Relaxed structures: SrPbTi2O6

One point defect at a time was put into SrPbTi2O6: O vacancy (site 1 of 4); Ti vacancy; O interstitial. The perfect cell has 30 atoms. Its lattice was held, and the atoms relaxed.

A neutral O vacancy (site 1 of 4) in SrPbTi2O6 (Pmm2), 30-atom cell, spin-polarized, relaxed in PBE (VASP):
29
Lattice="0 4.721 3.8214 7.6789 0 0 0 4.721 -7.6427" pbc="T T T"
O 1.677 4.841 -5.742
O 6.002 4.841 -5.742
Ti 1.942 6.588 -5.736
Ti 5.737 6.588 -5.736
O 1.842 7.109 -3.861
O 5.837 7.109 -3.861
O 1.963 2.381 -3.819
O 5.716 2.381 -3.819
Pb 3.839 3.898 -3.811
Sr 0 4.142 -3.834
Pb 3.839 8.665 -3.823
Sr 0 8.886 -3.809
O 3.839 7.148 -1.976
Ti 1.86 1.917 -1.894
Ti 5.819 1.917 -1.894
O 0 2.444 -1.94
O 1.782 4.866 -1.912
O 5.897 4.866 -1.912
Ti 1.873 6.628 -1.927
Ti 5.806 6.628 -1.927
O 0 7.086 -1.875
O 3.839 2.407 -1.834
O 1.829 2.409 0.042
O 5.85 2.409 0.042
Pb 3.839 3.96 -0.008
Sr 0 4.196 -0.016
O 3.839 2.476 1.907
O 1.711 4.883 1.921
O 5.968 4.883 1.921

A neutral Ti vacancy in SrPbTi2O6 (Pmm2), 30-atom cell, spin-polarized, relaxed in PBE (VASP):
29
Lattice="0 4.721 3.8214 7.6789 0 0 0 4.721 -7.6427" pbc="T T T"
O 2.199 4.26 -6.398
O 5.392 4.673 -6.226
Ti 5.663 6.486 -5.919
O 7.407 6.694 -5.69
Sr 0.097 8.702 -4.019
O 5.856 2.692 -3.76
O 1.867 2.817 -3.759
Pb 3.87 4.066 -3.793
Sr 0.033 4.501 -3.733
O 5.666 6.806 -3.75
O 1.97 6.956 -3.643
Pb 3.882 8.212 -3.639
O 3.875 2.333 -2.112
Ti 5.826 1.946 -1.924
Ti 1.912 1.976 -1.944
O 0.009 2.444 -1.901
O 7.649 7.393 -1.87
Ti 5.871 6.667 -1.765
O 1.595 5.039 -1.662
O 6.127 4.95 -1.666
Ti 1.805 6.786 -1.729
O 3.893 6.989 -1.682
O 2.043 2.501 -0.202
O 5.63 2.435 -0.058
Sr 0.027 3.959 0.108
Pb 3.623 4.099 0.188
O 1.768 4.911 1.771
O 6.041 4.928 1.882
O 4.036 2.835 2.022

A neutral O interstitial in SrPbTi2O6 (Pmm2), 30-atom cell, relaxed in PBE (VASP):
31
Lattice="0 4.721 3.8214 7.6789 0 0 0 4.721 -7.6427" pbc="T T T"
O 5.888 5.018 -6.448
O 1.81 4.821 -5.679
Ti 1.936 6.576 -5.681
Ti 5.851 6.761 -5.668
O 0.049 7.111 -5.687
O 5.893 4.941 -4.984
O 1.974 6.994 -3.768
Pb 3.858 8.647 -3.778
Sr 0.17 8.791 -3.807
Pb 3.887 3.851 -3.708
Sr 0.151 4.037 -3.687
O 5.802 7.231 -3.726
O 6.008 4.857 -1.938
Ti 5.871 6.605 -1.872
Ti 1.943 1.822 -1.834
Ti 5.866 1.863 -1.824
O 0.071 2.326 -1.819
O 3.887 2.319 -1.818
O 1.801 4.822 -1.834
Ti 1.939 6.579 -1.848
O 0.064 7.128 -1.839
O 3.89 7.117 -1.834
O 5.811 2.593 0.022
Pb 3.875 3.933 0.032
Sr 0.075 4.145 0.045
O 1.976 2.34 0.067
O 1.971 7.004 0.079
O 5.817 7.023 0.086
O 3.901 2.408 1.95
O 1.815 4.786 1.969
O 5.975 4.818 2.046
